Relaxed structures: Si3Ge2Sn

In Si3Ge2Sn, one Sn atom in 4 was replaced by Mg or Sb. All runs used one cell of 24 atoms, in which the atoms and the lattice relaxed.

Si3Ge2Sn (P3m1), relaxed in r2SCAN (VASP):
{"group": "P3m1", "cell": {"a": 4.034, "c": 9.876}, "sites": [["Ge", "1a", 0, 0, 0.1683], ["Ge", "1b", "1/3", "2/3", 0.8484], ["Si", "1a", 0, 0, 0.9249], ["Si", "1c", "2/3", "1/3", 0.2458], ["Si", "1c", "2/3", "1/3", 0.4823], ["Sn", "1b", "1/3", "2/3", 0.5805]]}

Si3Ge2Sn (P3m1), relaxed in PBEsol (VASP):
{"group": "P3m1", "cell": {"a": 4.028, "c": 9.851}, "sites": [["Ge", "1b", "1/3", "2/3", 0.1684], ["Ge", "1c", "2/3", "1/3", 0.8485], ["Si", "1a", 0, 0, 0.2453], ["Si", "1a", 0, 0, 0.4823], ["Si", "1b", "1/3", "2/3", 0.9246], ["Sn", "1c", "2/3", "1/3", 0.5807]]}

Mg substituting for Sn in Si3Ge2Sn (P3m1), 1 in 4, relaxed in r2SCAN (VASP):
{"group": "P3m1", "cell": {"a": 7.971, "c": 10.048}, "sites": [["Ge", "1a", 0, 0, 0.1457], ["Ge", "1b", "1/3", "2/3", 0.8389], ["Ge", "3d", 0.3371, 0.1685, 0.8324], ["Ge", "3d", 0.5007, 0.0014, 0.152], ["Mg", "1a", 0, 0, 0.3977], ["Si", "1b", "1/3", "2/3", 0.0781], ["Si", "1c", "2/3", "1/3", 0.5162], ["Si", "1c", "2/3", "1/3", 0.7488], ["Si", "3d", 0.1624, 0.3249, 0.5265], ["Si", "3d", 0.1676, 0.3351, 0.7572], ["Si", "3d", 0.3316, 0.1658, 0.072], ["Sn", "3d", 0.0035, 0.5018, 0.4182]]}

Mg substituting for Sn in Si3Ge2Sn (P3m1), 1 in 4, relaxed in PBEsol (VASP):
{"group": "P3m1", "cell": {"a": 7.95, "c": 10.037}, "sites": [["Ge", "1a", 0, 0, 0.1401], ["Ge", "1b", "1/3", "2/3", 0.8385], ["Ge", "3d", 0.3382, 0.1691, 0.8327], ["Ge", "3d", 0.5003, 0.0006, 0.1537], ["Mg", "1a", 0, 0, 0.392], ["Si", "1b", "1/3", "2/3", 0.0778], ["Si", "1c", "2/3", "1/3", 0.5147], ["Si", "1c", "2/3", "1/3", 0.7471], ["Si", "3d", 0.1595, 0.3191, 0.527], ["Si", "3d", 0.1672, 0.3344, 0.7582], ["Si", "3d", 0.3338, 0.1669, 0.0722], ["Sn", "3d", 0.0064, 0.5032, 0.4195]]}

Sb substituting for Sn in Si3Ge2Sn (P3m1), 1 in 4, relaxed in r2SCAN (VASP):
{"group": "P3m1", "cell": {"a": 8.085, "c": 9.857}, "sites": [["Ge", "1a", 0, 0, 0.1431], ["Ge", "1b", "1/3", "2/3", 0.8283], ["Ge", "3d", 0.0009, 0.5004, 0.1489], ["Ge", "3d", 0.333, 0.1665, 0.8323], ["Sb", "1a", 0, 0, 0.4201], ["Si", "1b", "1/3", "2/3", 0.073], ["Si", "1c", "2/3", "1/3", 0.5205], ["Si", "1c", "2/3", "1/3", 0.7575], ["Si", "3d", 0.1657, 0.3315, 0.7576], ["Si", "3d", 0.1692, 0.3383, 0.5205], ["Si", "3d", 0.3357, 0.1679, 0.0761], ["Sn", "3d", 0.5017, 0.0034, 0.4172]]}

Sb substituting for Sn in Si3Ge2Sn (P3m1), 1 in 4, relaxed in PBEsol (VASP):
{"group": "P3m1", "cell": {"a": 8.078, "c": 9.843}, "sites": [["Ge", "1a", 0, 0, 0.1441], ["Ge", "1b", "1/3", "2/3", 0.8276], ["Ge", "3d", 0.0013, 0.5006, 0.1488], ["Ge", "3d", 0.3328, 0.1664, 0.8324], ["Sb", "1a", 0, 0, 0.4197], ["Si", "1b", "1/3", "2/3", 0.0728], ["Si", "1c", "2/3", "1/3", 0.521], ["Si", "1c", "2/3", "1/3", 0.7584], ["Si", "3d", 0.1657, 0.3314, 0.7575], ["Si", "3d", 0.1696, 0.3391, 0.5201], ["Si", "3d", 0.3355, 0.1678, 0.0767], ["Sn", "3d", 0.5019, 0.0038, 0.4167]]}
